Trigonal Sc4Ir3Ag from first principles

The starting structure is a calculated one from the Alexandria database (agm005941916).

Our DFT code relaxed the cell in r2SCAN, with our DFT code's soft PAW datasets, plane waves to 500 eV, Gaussian smearing of 0.1 eV. A copy was also relaxed with PBEsol (our DFT code) and the machine-learned potential PET-OMat-S.

Computing times, on virtual CPUs of a shared AMD EPYC server
Method | k-points | One run
r2SCAN (our DFT code) | 9×9×9 | 65 s on 1 CPU
r2SCAN (VASP) | 9×9×9 | not given
PBEsol (our DFT code) | 9×9×9 | 40 s on 1 CPU
r2SCAN+SOC (our DFT code) | 9×9×9 | 95 s on 2 CPUs
HSE06 (our DFT code) | 9×9×9 | 37 s on 16 CPUs
PET-OMat-S | n/a | under 1 s on 1 CPU
One run is the wall time to compute the 8-atom cell from scratch, at fixed geometry with those k-points, plus any analysis of its bands, orbitals and charges, which differs between methods.

The density of states is a broadened average over interpolated bands, and can be 20% or more from the value at the Fermi level itself.

The crystal is trigonal (R-3m). Its primitive cell in extended XYZ format, in Å:
8
Lattice="2.298 3.9803 0 -2.298 3.9803 0 0 -2.6535 7.5474" pbc="T T T"
Sc 0 0 2.758
Sc 0 5.307 4.789
Sc 0 2.654 0.891
Sc 0 2.654 6.656
Ag 0 2.654 3.774
Ir 0 0 0
Ir 0 0 5.66
Ir 0 5.307 1.888

Property | Method and value
Formation energy (eV/atom) | r2SCAN gives −0.930, PBEsol gives −0.834, PET-OMat-S gives −0.851
Volume per atom (Å³) | r2SCAN gives 17.26, PBEsol gives 16.87, PET-OMat-S gives 17.57
Bulk modulus (GPa) | PBEsol gives 155, PET-OMat-S gives 135
Density of states at E_F (states/eV per atom) | r2SCAN gives 0.49, PBEsol gives 0.49
Shear modulus (GPa) | PBEsol gives 50, PET-OMat-S gives 45
Debye temperature from elasticity (K) | PBEsol gives 283, PET-OMat-S gives 270
Highest phonon at Γ (cm⁻¹) | PBEsol gives 276, PET-OMat-S gives 267

It has no band gap in r2SCAN. It has none in HSE06 either.

At 0 K, PBEsol finds no imaginary vibration at the zone centre.